Relaxed structures: YbGa2Al2

Films of YbGa2Al2 with (100) faces were cut to different thicknesses. Each has the bulk's composition, and bare surfaces. The in-plane lattice was held at the bulk's, and all atoms relaxed.

YbGa2Al2 (I4/mmm), relaxed in r2SCAN+SOC (our DFT code):
{"group": "I4/mmm", "cell": {"a": 4.153, "c": 10.966}, "sites": [["Al", "4d", 0, 0.5, 0.25], ["Ga", "4e", 0, 0, 0.3891], ["Yb", "2a", 0, 0, 0]]}

YbGa2Al2 (I4/mmm), relaxed in TM (VASP):
{"group": "I4/mmm", "cell": {"a": 4.133, "c": 10.872}, "sites": [["Al", "4d", 0, 0.5, 0.25], ["Ga", "4e", 0, 0, 0.3888], ["Yb", "2a", 0, 0, 0]]}

The (100) surface of YbGa2Al2 (I4/mmm), 4.1 Å film, relaxed in r2SCAN (our DFT code) (doubtful):
10
Lattice="10.9542 0 0 0 4.1645 0 0 0 15.063" pbc="T T F"
Al 2.848 0 6.441
Al 8.106 0 6.441
Ga 1.302 2.082 6.368
Ga 9.652 2.082 6.368
Yb 5.477 2.082 6.782
Yb 0 0 8.281
Al 2.629 2.082 8.622
Al 8.325 2.082 8.622
Ga 4.175 0 8.695
Ga 6.779 0 8.695

The (100) surface of YbGa2Al2 (I4/mmm), 4.1 Å film, relaxed in PBEsol (our DFT code):
10
Lattice="10.9913 0 0 0 4.1262 0 0 0 15.063" pbc="T T F"
Al 2.884 0 6.44
Al 8.107 0 6.44
Ga 1.31 2.063 6.352
Ga 9.682 2.063 6.352
Yb 5.496 2.063 6.83
Yb 0 0 8.233
Al 2.611 2.063 8.623
Al 8.38 2.063 8.623
Ga 4.186 0 8.711
Ga 6.805 0 8.711

The (100) surface of YbGa2Al2 (I4/mmm), 6.2 Å film, relaxed in r2SCAN (our DFT code):
15
Lattice="10.9542 0 0 0 4.1645 0 0 0 17.1261" pbc="T T F"
Ga 1.239 2.082 6.325
Ga 9.715 2.082 6.325
Al 2.733 0 6.395
Al 8.221 0 6.395
Yb 5.477 2.082 6.591
Yb 0 0 8.563
Ga 4.211 0 8.563
Ga 6.743 0 8.563
Al 2.566 2.082 8.563
Al 8.388 2.082 8.563
Yb 5.477 2.082 10.535
Al 2.733 0 10.731
Al 8.221 0 10.731
Ga 1.239 2.082 10.801
Ga 9.715 2.082 10.801

The (100) surface of YbGa2Al2 (I4/mmm), 6.2 Å film, relaxed in PBEsol (our DFT code):
15
Lattice="10.9913 0 0 0 4.1262 0 0 0 17.1261" pbc="T T F"
Ga 1.241 2.063 6.323
Ga 9.75 2.063 6.323
Al 2.78 0 6.384
Al 8.212 0 6.384
Yb 5.496 2.063 6.614
Yb 0 0 8.563
Ga 4.233 0 8.563
Ga 6.758 0 8.563
Al 2.576 2.063 8.563
Al 8.415 2.063 8.563
Yb 5.496 2.063 10.512
Al 2.78 0 10.742
Al 8.212 0 10.742
Ga 1.241 2.063 10.803
Ga 9.75 2.063 10.803

The (100) surface of YbGa2Al2 (I4/mmm), 8.3 Å film, relaxed in r2SCAN (our DFT code) (doubtful):
20
Lattice="10.9542 0 0 0 4.1645 0 0 0 19.1891" pbc="T T F"
Ga 1.251 2.082 6.3
Ga 9.703 2.082 6.3
Al 2.767 0 6.361
Al 8.188 0 6.361
Yb 5.477 2.082 6.572
Yb 0 0 8.483
Ga 4.24 0 8.543
Ga 6.714 0 8.543
Al 2.662 2.082 8.49
Al 8.292 2.082 8.49
Ga 1.237 2.082 10.646
Ga 9.717 2.082 10.646
Al 2.815 0 10.7
Al 8.139 0 10.7
Yb 5.477 2.082 10.706
Yb 0 0 12.617
Al 2.711 2.082 12.828
Al 8.244 2.082 12.828
Ga 4.226 0 12.889
Ga 6.728 0 12.889

The (100) surface of YbGa2Al2 (I4/mmm), 8.3 Å film, relaxed in PBEsol (our DFT code):
20
Lattice="10.9913 0 0 0 4.1262 0 0 0 19.1891" pbc="T T F"
Ga 1.252 2.063 6.307
Ga 9.739 2.063 6.307
Al 2.804 0 6.371
Al 8.188 0 6.371
Yb 5.496 2.063 6.614
Yb 0 0 8.493
Al 2.67 2.063 8.493
Al 8.321 2.063 8.493
Ga 4.263 0 8.561
Ga 6.728 0 8.561
Ga 1.233 2.063 10.628
Ga 9.759 2.063 10.628
Al 2.825 0 10.697
Al 8.166 0 10.697
Yb 5.496 2.063 10.696
Yb 0 0 12.575
Al 2.692 2.063 12.819
Al 8.299 2.063 12.819
Ga 4.243 0 12.882
Ga 6.748 0 12.882

The (100) surface of YbGa2Al2 (I4/mmm), 8.3 Å film, relaxed in r2SCAN+SOC (our DFT code):
20
Lattice="10.9665 0 0 0 4.1534 0 0 0 19.1891" pbc="T T F"
Ga 1.253 2.077 6.31
Ga 9.713 2.077 6.31
Al 2.78 0 6.358
Al 8.186 0 6.358
Yb 5.483 2.077 6.591
Yb 0 0 8.478
Al 2.666 2.077 8.491
Al 8.301 2.077 8.491
Ga 4.247 0 8.552
Ga 6.72 0 8.552
Ga 1.236 2.077 10.637
Ga 9.73 2.077 10.637
Al 2.818 0 10.698
Al 8.149 0 10.698
Yb 5.483 2.077 10.711
Yb 0 0 12.598
Al 2.703 2.077 12.831
Al 8.264 2.077 12.831
Ga 4.23 0 12.879
Ga 6.736 0 12.879
